Relaxed structures: SiO2

In SiO2, a fraction x of the Si atoms was replaced by Ge. Every composition used one cell of 12 atoms with 4 of these sites, and the atoms and the lattice relaxed.

SiO2 (I-42d), relaxed in r2SCAN+D3(BJ) (our DFT code):
{"group": "I-42d", "cell": {"a": 4.878, "c": 7.297}, "sites": [["O", "8d", 0.1085, 0.25, 0.125], ["Si", "4a", 0, 0, 0]]}

SiGeO4 (I-4), relaxed in SCAN+rVV10 (VASP):
{"group": "I-4", "cell": {"a": 4.889, "c": 7.433}, "sites": [["Ge", "2c", 0, 0.5, 0.25], ["O", "8g", 0.1383, 0.2389, 0.1204], ["Si", "2a", 0, 0, 0]]}

SiGeO4 (I-4), relaxed in r2SCAN+D3(BJ) (our DFT code):
{"group": "I-4", "cell": {"a": 4.902, "c": 7.426}, "sites": [["Ge", "2c", 0, 0.5, 0.25], ["O", "8g", 0.1367, 0.2391, 0.1206], ["Si", "2a", 0, 0, 0]]}

SiGe3O8 (P-4), relaxed in r2SCAN (our DFT code):
{"group": "P-4", "cell": {"a": 4.988, "c": 7.526}, "sites": [["Ge", "1a", 0, 0, 0], ["Ge", "2g", 0, 0.5, 0.257], ["O", "4h", 0.1473, 0.249, 0.1292], ["O", "4h", 0.2604, 0.6324, 0.3831], ["Si", "1d", 0.5, 0.5, 0.5]]}

GeO2 (I-42d), relaxed in SCAN+rVV10 (VASP):
{"group": "I-42d", "cell": {"a": 4.972, "c": 7.475}, "sites": [["Ge", "4a", 0, 0, 0], ["O", "8d", 0.1602, 0.25, 0.125]]}

GeO2 (I-42d), relaxed in r2SCAN+D3(BJ) (our DFT code):
{"group": "I-42d", "cell": {"a": 5.002, "c": 7.504}, "sites": [["Ge", "4a", 0, 0, 0], ["O", "8d", 0.1545, 0.25, 0.125]]}
